BaSr3ZnCd (Amm2)

This crystal was built from Ba2Zn (I4/mmm) by replacing 50% of the Zn by Cd in an ordered pattern, then replacing 75% of the Ba by Sr in an ordered pattern.

Structure relaxed by r2SCAN in a DFT program. Relaxed separately: PBEsol and the machine-learned potential PET-MAD-S 1.6.

Computing times, on virtual CPUs of a shared AMD EPYC server
Method | k-points | One run
r2SCAN | 7×7×7 | 2.4 min on 1 CPU
PBEsol | 7×7×7 | 78 s on 1 CPU
r2SCAN+SOC | 7×7×7 | 3.4 min on 2 CPUs
PET-MAD-S 1.6 | n/a | under 1 s on 1 CPU
One run is the wall time to compute the 6-atom cell from scratch, at fixed geometry with those k-points, plus any analysis of its bands, orbitals and charges, which differs between methods.

The density of states is a broadened average over interpolated bands, and can be 20% or more from the value at the Fermi level itself.

The crystal is orthorhombic (Amm2). Its primitive cell in extended XYZ format, in Å:
6
Lattice="-2.877 7.3448 0 -2.8801 -7.3436 0 0 0 5.7635" pbc="T T T"
Cd -2.88 -7.314 0
Zn -2.879 0.062 2.882
Sr -2.878 1.906 0
Sr -2.88 -5.433 2.882
Sr -2.879 -1.926 0
Ba -2.877 5.364 2.882

At 0 K, r2SCAN finds no imaginary vibration at the zone centre. Its r2SCAN energy of mixing from Ba4ZnCd and Sr4ZnCd in the Cmmm structure is +6 meV/atom.

Property | r2SCAN | PBEsol | PET-MAD-S 1.6
Formation energy (eV/atom) | −0.180 | −0.160 | −0.169
Volume per atom (Å³) | 40.61 | 38.08 | 40.58
Bulk modulus (GPa) | n/a | 19 | 17
Density of states within 0.4 eV of E_F (states/eV per atom) | 0.88 | 0.89 | n/a
Shear modulus (GPa) | n/a | 13 | 11
Debye temperature from elasticity (K) | n/a | 171 | 159

It has no band gap in r2SCAN.